Crystal record: HfTa2Nb3N6 (P-6m2)

The starting structure is that of NbN (P6_3/mmc), with 1/6 of the Nb replaced by Hf and 1/3 of the Nb replaced by Ta in one ordered arrangement.

We optimised the atoms and lattice with plane-wave r2SCAN in our DFT code, keeping the symmetry. For comparison we relaxed it with the hybrid HSE06 (our DFT code).

Computing times, on virtual CPUs of a shared AMD EPYC server
Method | k-points | One run
r2SCAN (our DFT code) | 12×12×2 | 72 s on 1 CPU
r2SCAN+SOC (our DFT code) | 12×12×2 | 1.9 min on 4 CPUs
OFR2 (VASP) | 12×12×2 | not given
HSE06 (our DFT code) | 11×11×2 | 54 s on 6 CPUs
HISS (our DFT code) | 11×11×2 | 38 s on 6 CPUs
One run is the wall time to compute the 12-atom cell from scratch, at fixed geometry with those k-points, plus any analysis of its bands, orbitals and charges, which differs between methods.

The resistivity is only the part that phonons cause in a perfect, ordered crystal, by the Boltzmann equation with harmonic phonons and no thermal expansion. In tests, half of 74 compounds measured 1.1 to 2 times r2SCAN's value, or 1.2 to 2.1 times PBEsol's, in part from their defects. A quarter measured more, carbides often several times as much, and a few about a third less than was computed. Spin-orbit coupling is left out, and can matter with Hf or Ta: in tests with Ta, W, Re, Ir and Pt, leaving it out put the resistivity 4 to 36% low. The mean over directions is the inverse of the mean conductivity, and is near a polycrystal's value. HSE06 tends to make a metal's bands too wide and its moments too large, so a GGA is often nearer to measurement.

The crystal is hexagonal (P-6m2). Its primitive cell in POSCAR format:
HfTa2Nb3N6
1.0
2.9862 0 0
-1.4931 2.5861 0
0 0 16.7381
N Nb Hf Ta
6 3 1 2
Direct
0 0 0.7494
0 0 0.5867
0 0 0.0835
0 0 0.9165
0 0 0.4133
0 0 0.2506
0.6667 0.3333 0.8337
0.6667 0.3333 0.1663
0.3333 0.6667 0
0.6667 0.3333 0.5
0.3333 0.6667 0.6666
0.3333 0.6667 0.3334

At 0 K, r2SCAN finds no imaginary vibration in a supercell of 600 atoms.

Method | Formation energy (eV/atom) | Volume per atom (Å³) | Resistivity from phonons at 300 K (mean over directions), in μΩ cm
r2SCAN | −1.372 | 10.77 | 33.0
HSE06 | −1.310 | 10.63 | n/a

It has no band gap in r2SCAN, and the states at the Fermi level are mainly Nb d, Hf d and Ta d. It has none in HSE06 or HISS either. PBEsol in our DFT code disagrees on the resistivity from phonons at 300 K (mean over directions), giving 23.7 μΩ cm.